Hexagonal CrPb2 from first principles

This crystal was derived from CrSi2 (P6422) by replacing Si by Pb.

We optimised the atoms and lattice with plane-wave PBEsol in VASP, keeping the symmetry. We then ran LAK (VASP) and the hybrid HSE06 (VASP) on the result. For comparison we relaxed it with the machine-learned potential PET-OMat-S.

Computing times, on virtual CPUs of a shared Intel Xeon server
Method | k-points | One run
PBEsol (VASP) | 7×7×4 | 3.1 min on 6 CPUs
LAK (VASP) | 7×7×4 | 5.3 min on 2 CPUs
HSE06 (VASP) | 4×4×2 | 12 min on 4 CPUs
PET-OMat-S | n/a | under 1 s on 1 CPU
One run is the wall time to compute the 9-atom cell from scratch, at fixed geometry with those k-points, plus any analysis of its bands, orbitals and charges, which differs between methods.

A machine-learned potential finds that this structure, once disturbed, distorts and gains at least 20 meV per atom. PBEsol: This metal's shear constants change too much with the k-mesh or smearing to give. The density of states is a broadened average over interpolated bands, and can be 20% or more from the value at the Fermi level itself. The spins were started parallel, and another order may lie lower.

Hexagonal, P6422 (No. 181), with a = 5.542 Å, c = 8.305 Å
Pb 6i (0.1709, 0.3419, 0)
Cr 3c (1/2, 0, 0)

At 0 K, PBEsol finds a vibration that is very soft or unstable. In PBEsol it is unstable against its elements.

Property | Method and value
Formation energy (eV/atom) | PBEsol gives 0.590, PET-OMat-S gives 0.520
Spin moment per atom (μB) | PBEsol gives 1.36, LAK gives 1.39, HSE06 gives 1.47
Volume per atom (Å³) | PBEsol gives 24.55, PET-OMat-S gives 26.32
Density of states at E_F (states/eV per atom) | PBEsol gives 0.62, LAK gives 0.47
Highest phonon at Γ (cm⁻¹) | PBEsol gives 107, PET-OMat-S gives 95

It has no band gap in PBEsol, and the states at the Fermi level are mainly Cr d and Pb p. With 9×9×6 k-points in place of 7×7×4, PBEsol gives a density of states at E_F of 0.67 states/eV per atom.